Relaxed structures: Ta3Nb3C2B4

In Ta3Nb3C2B4, one C atom in 6 was replaced by O, P or Cl. All runs used one cell of 36 atoms, in which the atoms and the lattice relaxed.

O substituting for C in Ta3Nb3C2B4 (P-3m1), 1 in 6, relaxed in r2SCAN (VASP):
{"group": "P31m", "cell": {"a": 5.588, "c": 15.807}, "sites": [["B", "1a", 0, 0, 0.4155], ["B", "2b", "1/3", "2/3", 0.4159], ["B", "3c", 0, 0.3319, 0.7527], ["B", "3c", 0, 0.3344, 0.2476], ["B", "3c", 0, 0.6658, 0.584], ["C", "2b", "1/3", "2/3", 0.9173], ["C", "3c", 0, 0.6664, 0.0804], ["Nb", "1a", 0, 0, 0.1567], ["Nb", "2b", "1/3", "2/3", 0.1667], ["Nb", "3c", 0, 0.3646, 0.0014], ["Nb", "3c", 0, 0.6456, 0.8354], ["O", "1a", 0, 0, 0.9247], ["Ta", "1a", 0, 0, 0.6695], ["Ta", "2b", "1/3", "2/3", 0.6666], ["Ta", "3c", 0, 0.3334, 0.4999], ["Ta", "3c", 0, 0.667, 0.332]]}

O substituting for C in Ta3Nb3C2B4 (P-3m1), 1 in 6, relaxed in PBEsol (VASP):
{"group": "P31m", "cell": {"a": 5.55, "c": 15.71}, "sites": [["B", "1a", 0, 0, 0.4154], ["B", "2b", "1/3", "2/3", 0.4157], ["B", "3c", 0, 0.3317, 0.7531], ["B", "3c", 0, 0.334, 0.2472], ["B", "3c", 0, 0.6659, 0.5842], ["C", "2b", "1/3", "2/3", 0.9175], ["C", "3c", 0, 0.6671, 0.0804], ["Nb", "1a", 0, 0, 0.1569], ["Nb", "2b", "1/3", "2/3", 0.1651], ["Nb", "3c", 0, 0.3625, 0.0014], ["Nb", "3c", 0, 0.6476, 0.8363], ["O", "1a", 0, 0, 0.9241], ["Ta", "1a", 0, 0, 0.6697], ["Ta", "2b", "1/3", "2/3", 0.6674], ["Ta", "3c", 0, 0.3333, 0.5], ["Ta", "3c", 0, 0.6669, 0.3314]]}

P substituting for C in Ta3Nb3C2B4 (P-3m1), 1 in 6, relaxed in r2SCAN (VASP):
{"group": "P31m", "cell": {"a": 5.63, "c": 15.895}, "sites": [["B", "1a", 0, 0, 0.4154], ["B", "2b", "1/3", "2/3", 0.4161], ["B", "3c", 0, 0.3274, 0.7485], ["B", "3c", 0, 0.335, 0.2498], ["B", "3c", 0, 0.6665, 0.5822], ["C", "2b", "1/3", "2/3", 0.918], ["C", "3c", 0, 0.6722, 0.0852], ["Nb", "1a", 0, 0, 0.1604], ["Nb", "2b", "1/3", "2/3", 0.1681], ["Nb", "3c", 0, 0.37, 0.0055], ["Nb", "3c", 0, 0.6443, 0.8313], ["P", "1a", 0, 0, 0.9199], ["Ta", "1a", 0, 0, 0.6649], ["Ta", "2b", "1/3", "2/3", 0.6653], ["Ta", "3c", 0, 0.3338, 0.4993], ["Ta", "3c", 0, 0.667, 0.3329]]}

P substituting for C in Ta3Nb3C2B4 (P-3m1), 1 in 6, relaxed in PBEsol (VASP):
{"group": "P31m", "cell": {"a": 5.592, "c": 15.794}, "sites": [["B", "1a", 0, 0, 0.4154], ["B", "2b", "1/3", "2/3", 0.4159], ["B", "3c", 0, 0.3263, 0.749], ["B", "3c", 0, 0.3343, 0.2494], ["B", "3c", 0, 0.6665, 0.5824], ["C", "2b", "1/3", "2/3", 0.9183], ["C", "3c", 0, 0.6729, 0.0852], ["Nb", "1a", 0, 0, 0.161], ["Nb", "2b", "1/3", "2/3", 0.1665], ["Nb", "3c", 0, 0.3667, 0.0058], ["Nb", "3c", 0, 0.6435, 0.8319], ["P", "1a", 0, 0, 0.9196], ["Ta", "1a", 0, 0, 0.6651], ["Ta", "2b", "1/3", "2/3", 0.6658], ["Ta", "3c", 0, 0.3336, 0.4993], ["Ta", "3c", 0, 0.6668, 0.3324]]}

Cl substituting for C in Ta3Nb3C2B4 (P-3m1), 1 in 6, relaxed in r2SCAN (VASP):
{"group": "P31m", "cell": {"a": 5.652, "c": 15.888}, "sites": [["B", "1a", 0, 0, 0.4156], ["B", "2b", "1/3", "2/3", 0.4162], ["B", "3c", 0, 0.3241, 0.7486], ["B", "3c", 0, 0.3357, 0.2502], ["B", "3c", 0, 0.6655, 0.5818], ["C", "2b", "1/3", "2/3", 0.9175], ["C", "3c", 0, 0.6764, 0.0841], ["Cl", "1a", 0, 0, 0.9237], ["Nb", "1a", 0, 0, 0.1595], ["Nb", "2b", "1/3", "2/3", 0.1716], ["Nb", "3c", 0, 0.3892, 0.007], ["Nb", "3c", 0, 0.626, 0.8289], ["Ta", "1a", 0, 0, 0.665], ["Ta", "2b", "1/3", "2/3", 0.6629], ["Ta", "3c", 0, 0.3336, 0.4989], ["Ta", "3c", 0, 0.6674, 0.3337]]}

Cl substituting for C in Ta3Nb3C2B4 (P-3m1), 1 in 6, relaxed in PBEsol (VASP):
{"group": "P31m", "cell": {"a": 5.611, "c": 15.786}, "sites": [["B", "1a", 0, 0, 0.4155], ["B", "2b", "1/3", "2/3", 0.4159], ["B", "3c", 0, 0.3238, 0.7491], ["B", "3c", 0, 0.3352, 0.2496], ["B", "3c", 0, 0.6656, 0.582], ["C", "2b", "1/3", "2/3", 0.9176], ["C", "3c", 0, 0.6773, 0.084], ["Cl", "1a", 0, 0, 0.9241], ["Nb", "1a", 0, 0, 0.1598], ["Nb", "2b", "1/3", "2/3", 0.1696], ["Nb", "3c", 0, 0.3869, 0.0068], ["Nb", "3c", 0, 0.6287, 0.83], ["Ta", "1a", 0, 0, 0.6653], ["Ta", "2b", "1/3", "2/3", 0.664], ["Ta", "3c", 0, 0.3335, 0.4991], ["Ta", "3c", 0, 0.6672, 0.333]]}
